Relaxed structures: EuAgP

In EuAgP, one P atom in 8 was replaced by Sb or Bi. All runs used one cell of 24 atoms, in which the atoms and the lattice relaxed.

Sb substituting for P in EuAgP (P63/mmc), 1 in 8, spin-polarized, relaxed in PBEsol:
{"group": "P-6m2", "cell": {"a": 8.727, "c": 7.825}, "sites": [["Ag", "1a", 0, 0, 0], ["Ag", "1f", "2/3", "1/3", 0.5], ["Ag", "3j", 0.0191, 0.5096, 0], ["Ag", "3k", 0.1673, 0.3346, 0.5], ["Eu", "2h", "1/3", "2/3", 0.2559], ["Eu", "6n", 0.3261, 0.1631, 0.2537], ["P", "1b", 0, 0, 0.5], ["P", "3j", 0.1651, 0.3302, 0], ["P", "3k", 0.5002, 0.0003, 0.5], ["Sb", "1e", "2/3", "1/3", 0]]}

Sb substituting for P in EuAgP (P63/mmc), 1 in 8, spin-polarized, relaxed in r2SCAN:
{"group": "P-6m2", "cell": {"a": 8.851, "c": 8.056}, "sites": [["Ag", "1a", 0, 0, 0], ["Ag", "1f", "2/3", "1/3", 0.5], ["Ag", "3j", 0.0193, 0.5096, 0], ["Ag", "3k", 0.1674, 0.3347, 0.5], ["Eu", "2h", "1/3", "2/3", 0.2555], ["Eu", "6n", 0.3264, 0.1632, 0.2536], ["P", "1b", 0, 0, 0.5], ["P", "3j", 0.1652, 0.3304, 0], ["P", "3k", 0.5, 0, 0.5], ["Sb", "1e", "2/3", "1/3", 0]]}

Bi substituting for P in EuAgP (P63/mmc), 1 in 8, spin-polarized, relaxed in PBEsol:
{"group": "P-6m2", "cell": {"a": 8.761, "c": 7.834}, "sites": [["Ag", "1a", 0, 0, 0], ["Ag", "1f", "2/3", "1/3", 0.5], ["Ag", "3j", 0.0015, 0.5007, 0], ["Ag", "3k", 0.1797, 0.3595, 0.5], ["Bi", "1b", 0, 0, 0.5], ["Eu", "2h", "1/3", "2/3", 0.2417], ["Eu", "6n", 0.3424, 0.1712, 0.2453], ["P", "1e", "2/3", "1/3", 0], ["P", "3j", 0.1665, 0.3329, 0], ["P", "3k", 0.5023, 0.0047, 0.5]]}

Bi substituting for P in EuAgP (P63/mmc), 1 in 8, spin-polarized, relaxed in r2SCAN:
{"group": "P-6m2", "cell": {"a": 8.881, "c": 8.071}, "sites": [["Ag", "1a", 0, 0, 0], ["Ag", "1f", "2/3", "1/3", 0.5], ["Ag", "3j", 0.0265, 0.5133, 0], ["Ag", "3k", 0.1674, 0.3348, 0.5], ["Bi", "1e", "2/3", "1/3", 0], ["Eu", "2h", "1/3", "2/3", 0.2579], ["Eu", "6n", 0.3249, 0.1625, 0.2544], ["P", "1b", 0, 0, 0.5], ["P", "3j", 0.1645, 0.3289, 0], ["P", "3k", 0.5, 0, 0.5]]}
